Relaxed structures: GaNbCGe

In GaNbCGe, every Ga atom was replaced by In, Au or Tl. Each began in the structure of GaNbCGe, and the atoms and the lattice relaxed within its symmetry.

InNbCGe (R3m), held on the lattice of GaNbCGe, relaxed in PBE (VASP):
{"group": "R3m", "cell": {"a": 3.359, "c": 21.371}, "sites": [["C", "3a", 0, 0, 0.1259], ["Ge", "3a", 0, 0, 0.6072], ["In", "3a", 0, 0, 0.0268], ["Nb", "3a", 0, 0, 0.4901]]}
